Relaxed structures: MgTe

In MgTe, one Mg atom in 36 was replaced by Ti or Fe. All runs used one cell of 72 atoms, in which the atoms and the lattice relaxed.

Ti substituting for Mg in MgTe (P63/mmc), 1 in 36, spin-polarized, relaxed in r2SCAN:
{"group": "P-3m1", "cell": {"a": 12.629, "c": 13.698}, "sites": [["Mg", "1b", 0, 0, 0.5], ["Mg", "2c", 0, 0, 0.2467], ["Mg", "2d", "1/3", "2/3", 0.2501], ["Mg", "2d", "1/3", "2/3", 0.4998], ["Mg", "2d", "1/3", "2/3", 0.7495], ["Mg", "2d", "1/3", "2/3", 0.9998], ["Mg", "6g", 0, 0.3338, 0], ["Mg", "6h", 0, 0.3331, 0.5], ["Mg", "12j", 0.0003, 0.3331, 0.7502], ["Te", "6i", 0.1107, 0.2215, 0.6257], ["Te", "6i", 0.1109, 0.2217, 0.1225], ["Te", "6i", 0.111, 0.5555, 0.6246], ["Te", "6i", 0.1112, 0.5556, 0.1252], ["Te", "6i", 0.222, 0.4439, 0.3746], ["Te", "6i", 0.2224, 0.4448, 0.8746], ["Ti", "1a", 0, 0, 0]]}

Ti substituting for Mg in MgTe (P63/mmc), 1 in 36, spin-polarized, relaxed in PBEsol:
{"group": "P-3m1", "cell": {"a": 12.535, "c": 13.598}, "sites": [["Mg", "1b", 0, 0, 0.5], ["Mg", "2c", 0, 0, 0.2498], ["Mg", "2d", "1/3", "2/3", 0.0001], ["Mg", "2d", "1/3", "2/3", 0.2507], ["Mg", "2d", "1/3", "2/3", 0.4995], ["Mg", "2d", "1/3", "2/3", 0.7494], ["Mg", "6g", 0, 0.3348, 0], ["Mg", "6h", 0, 0.3336, 0.5], ["Mg", "12j", 0.0008, 0.3331, 0.7504], ["Te", "6i", 0.1093, 0.2186, 0.1206], ["Te", "6i", 0.1108, 0.2217, 0.6257], ["Te", "6i", 0.1112, 0.5556, 0.6245], ["Te", "6i", 0.1113, 0.5557, 0.1256], ["Te", "6i", 0.2215, 0.443, 0.3739], ["Te", "6i", 0.2224, 0.4448, 0.8751], ["Ti", "1a", 0, 0, 0]]}

Fe substituting for Mg in MgTe (P63/mmc), 1 in 36, spin-polarized, relaxed in r2SCAN:
{"group": "P-3m1", "cell": {"a": 12.622, "c": 13.692}, "sites": [["Fe", "1a", 0, 0, 0], ["Mg", "1b", 0, 0, 0.5], ["Mg", "2c", 0, 0, 0.2455], ["Mg", "2d", "1/3", "2/3", 0.2501], ["Mg", "2d", "1/3", "2/3", 0.4999], ["Mg", "2d", "1/3", "2/3", 0.7493], ["Mg", "2d", "1/3", "2/3", 0.9999], ["Mg", "6g", 0, 0.3337, 0], ["Mg", "6h", 0, 0.3331, 0.5], ["Mg", "12j", 0.0003, 0.3325, 0.7505], ["Te", "6i", 0.1098, 0.2195, 0.121], ["Te", "6i", 0.1107, 0.2215, 0.6256], ["Te", "6i", 0.111, 0.5555, 0.6246], ["Te", "6i", 0.1112, 0.5556, 0.1252], ["Te", "6i", 0.2218, 0.4437, 0.3742], ["Te", "6i", 0.2224, 0.4449, 0.8746]]}

Fe substituting for Mg in MgTe (P63/mmc), 1 in 36, spin-polarized, relaxed in PBEsol:
{"group": "P-3m1", "cell": {"a": 12.53, "c": 13.578}, "sites": [["Fe", "1a", 0, 0, 0], ["Mg", "1b", 0, 0, 0.5], ["Mg", "2c", 0, 0, 0.2454], ["Mg", "2d", "1/3", "2/3", 0.0001], ["Mg", "2d", "1/3", "2/3", 0.2505], ["Mg", "2d", "1/3", "2/3", 0.5004], ["Mg", "2d", "1/3", "2/3", 0.7492], ["Mg", "6g", 0, 0.3341, 0], ["Mg", "6h", 0, 0.3334, 0.5], ["Mg", "12j", 0.0001, 0.3315, 0.2491], ["Te", "6i", 0.1087, 0.2174, 0.1192], ["Te", "6i", 0.1106, 0.2212, 0.6257], ["Te", "6i", 0.1107, 0.5554, 0.6249], ["Te", "6i", 0.1113, 0.5557, 0.1255], ["Te", "6i", 0.2217, 0.4435, 0.3742], ["Te", "6i", 0.2225, 0.4449, 0.8746]]}
